Relaxed structures: CdTe

Superlattices of CdTe and CdSe were built with (001) interfaces. Each has n planes of Te and then n of Se, and n was varied. Each stands free: its atoms and lattice relaxed, so the two kinds of layer share one in-plane lattice. The two pure crystals are given unstrained, in the same structure.

Cd2TeSe (P4/mmm), 1 + 1 superlattice, unstable to distortion according to a learned potential, relaxed in PBE (VASP):
{"group": "P4/mmm", "cell": {"a": 4.199, "c": 5.964}, "sites": [["Cd", "1b", 0, 0, 0.5], ["Cd", "1c", 0.5, 0.5, 0], ["Se", "1a", 0, 0, 0], ["Te", "1d", 0.5, 0.5, 0.5]]}

Cd2TeSe (P4/nmm), 2 + 2 superlattice, unstable to distortion according to a learned potential, relaxed in PBE (VASP):
{"group": "P4/nmm", "origin": 2, "cell": {"a": 4.195, "c": 11.98}, "sites": [["Cd", "2c", 0.25, 0.25, 0.3554], ["Cd", "2c", 0.25, 0.25, 0.8834], ["Se", "2c", 0.25, 0.25, 0.1176], ["Te", "2c", 0.25, 0.25, 0.6294]]}

Cd2TeSe (P4/mmm), 3 + 3 superlattice, unstable to distortion according to a learned potential, relaxed in PBE (VASP):
{"group": "P4/mmm", "cell": {"a": 4.196, "c": 17.948}, "sites": [["Cd", "1a", 0, 0, 0], ["Cd", "1d", 0.5, 0.5, 0.5], ["Cd", "2g", 0, 0, 0.3186], ["Cd", "2h", 0.5, 0.5, 0.1553], ["Se", "1c", 0.5, 0.5, 0], ["Se", "2g", 0, 0, 0.1572], ["Te", "1b", 0, 0, 0.5], ["Te", "2h", 0.5, 0.5, 0.3242]]}

Cd2TeSe (P4/nmm), 4 + 4 superlattice, unstable to distortion according to a learned potential, relaxed in PBE (VASP):
{"group": "P4/nmm", "origin": 2, "cell": {"a": 4.194, "c": 23.951}, "sites": [["Cd", "2c", 0.25, 0.25, 0.0587], ["Cd", "2c", 0.25, 0.25, 0.295], ["Cd", "2c", 0.25, 0.25, 0.5614], ["Cd", "2c", 0.25, 0.25, 0.8245], ["Se", "2c", 0.25, 0.25, 0.1766], ["Se", "2c", 0.25, 0.25, 0.9411], ["Te", "2c", 0.25, 0.25, 0.4325], ["Te", "2c", 0.25, 0.25, 0.6967]]}
